Relaxed structures: Pd2In3

Films of Pd2In3 with (100) faces were cut to different thicknesses. Each has the bulk's composition, and bare surfaces. The in-plane lattice was held at the bulk's, and all atoms relaxed.

Pd2In3 (P4/mbm), relaxed in r2SCAN:
{"group": "P4/mbm", "cell": {"a": 7.314, "c": 3.617}, "sites": [["In", "2a", 0, 0, 0], ["In", "4h", 0.153, 0.347, 0.5], ["Pd", "4g", 0.1461, 0.6461, 0]]}

Pd2In3 (P4/mbm), relaxed in PBEsol:
{"group": "P4/mbm", "cell": {"a": 7.282, "c": 3.573}, "sites": [["In", "2a", 0, 0, 0], ["In", "4h", 0.1543, 0.3457, 0.5], ["Pd", "4g", 0.1443, 0.6443, 0]]}

The (100) surface of Pd2In3 (P4/mbm), 3.6 Å film, relaxed in r2SCAN:
5
Lattice="7.3147 0 0 0 3.6164 0 0 0 15.2476" pbc="T T F"
In 2.727 1.808 6.329
Pd 4.827 0 6.87
In 0 0 7.624
Pd 2.488 0 8.378
In 4.588 1.808 8.918

The (100) surface of Pd2In3 (P4/mbm), 3.6 Å film, relaxed in PBEsol:
5
Lattice="7.2821 0 0 0 3.5726 0 0 0 15.2476" pbc="T T F"
In 2.711 1.786 6.339
Pd 4.8 0 6.858
In 0 0 7.624
Pd 2.482 0 8.389
In 4.571 1.786 8.909

The (100) surface of Pd2In3 (P4/mbm), 7.3 Å film, relaxed in r2SCAN:
10
Lattice="7.3147 0 0 0 3.6164 0 0 0 18.8884" pbc="T T F"
In 2.615 1.808 6.467
Pd 4.728 0 6.856
In 0.073 0 7.233
Pd 2.546 0 8.783
In 4.668 1.808 8.861
In 1.011 1.808 10.028
Pd 6.203 0 10.106
In 3.73 0 11.655
Pd 1.071 0 12.033
In 6.272 1.808 12.422

The (100) surface of Pd2In3 (P4/mbm), 7.3 Å film, relaxed in PBEsol:
10
Lattice="7.2821 0 0 0 3.5726 0 0 0 18.8884" pbc="T T F"
In 2.601 1.786 6.464
Pd 4.702 0 6.836
In 0.047 0 7.286
Pd 2.542 0 8.729
In 4.672 1.786 8.858
In 1.031 1.786 10.03
Pd 6.183 0 10.16
In 3.688 0 11.602
Pd 1.061 0 12.053
In 6.242 1.786 12.425

The (100) surface of Pd2In3 (P4/mbm), 10.9 Å film, relaxed in r2SCAN:
15
Lattice="7.3147 0 0 0 3.6164 0 0 0 22.5292" pbc="T T F"
In 2.684 1.808 6.421
Pd 4.783 0 6.81
In 0.154 0 7.009
Pd 2.551 0 8.746
In 4.848 1.808 8.776
In 0.953 1.808 9.966
Pd 6.191 0 10.356
In 3.657 0 11.265
Pd 1.123 0 12.174
In 6.362 1.808 12.563
Pd 4.764 0 13.783
In 2.467 1.808 13.753
In 7.161 0 15.521
Pd 2.531 0 15.719
In 4.631 1.808 16.108

The (100) surface of Pd2In3 (P4/mbm), 10.9 Å film, relaxed in PBEsol:
15
Lattice="7.2821 0 0 0 3.5726 0 0 0 22.5292" pbc="T T F"
In 2.628 1.786 6.428
Pd 4.723 0 6.806
In 0.102 0 7.163
Pd 2.553 0 8.739
In 4.81 1.786 8.786
In 0.985 1.786 10.004
Pd 6.184 0 10.33
In 3.641 0 11.265
Pd 1.098 0 12.2
In 6.297 1.786 12.525
In 2.473 1.786 13.744
Pd 4.729 0 13.791
In 7.18 0 15.366
Pd 2.559 0 15.723
In 4.654 1.786 16.102
